Relaxed structures: Dy2O2Te

In Dy2O2Te, every Dy atom was replaced by Y or La. Each began in the structure of Dy2O2Te, and the atoms and the lattice relaxed within its symmetry.

La2O2Te (I4/mmm), held on the lattice of Dy2O2Te, relaxed in PBE (VASP):
{"group": "I4/mmm", "cell": {"a": 3.951, "c": 12.691}, "sites": [["La", "4e", 0, 0, 0.3471], ["O", "4d", 0, 0.5, 0.25], ["Te", "2a", 0, 0, 0]]}
